Hexagonal Zr2ScN from first principles

This crystal was derived from Zr2InN (P63/mmc) by replacing In by Sc.

We optimised the atoms and lattice with plane-wave r2SCAN in VASP, keeping the symmetry. We then ran TM (VASP) on the result. For comparison we relaxed it with PBEsol (VASP) and the machine-learned potential SevenNet-0.

Computing times, on virtual CPUs of a shared AMD EPYC server
Method | k-points | One run
r2SCAN (VASP) | 13×13×3 | 5 min on 2 CPUs
PBEsol (VASP) | 13×13×3 | 4 min on 1 CPU
TM (VASP) | 13×13×3 | 4.1 min on 2 CPUs
SevenNet-0 | n/a | under 1 s on 1 CPU
One run is the wall time to compute the 8-atom cell from scratch, at fixed geometry with those k-points, plus any analysis of its bands, orbitals and charges, which differs between methods.

TM is Tao and Mo's meta-GGA, which comes from an expansion of the density matrix. The density of states is a broadened average over interpolated bands, and can be 20% or more from the value at the Fermi level itself.

The crystal is hexagonal (P63/mmc). Its primitive cell in POSCAR format:
Zr2ScN
1.0
3.2824 0 0
-1.6412 2.8426 0
0 0 15.8353
N Zr Sc
2 4 2
Direct
0 0 0
0 0 0.5
0.3333 0.6667 0.5806
0.6667 0.3333 0.4194
0.6667 0.3333 0.0806
0.3333 0.6667 0.9194
0.3333 0.6667 0.25
0.6667 0.3333 0.75

Property | r2SCAN | PBEsol | SevenNet-0 | TM
Formation energy (eV/atom) | −0.999 | −0.974 | −0.945 | n/a
Volume per atom (Å³) | 18.47 | 17.86 | 18.82 | n/a
Bulk modulus (GPa) | n/a | n/a | 94 | n/a
Density of states at E_F (states/eV per atom) | 0.96 | 1.12 | n/a | 1.04

It has no band gap in r2SCAN, and the states at the Fermi level are mainly Zr d and Sc d.

At 0 K, SevenNet-0 finds no imaginary vibration in a supercell of 32 atoms.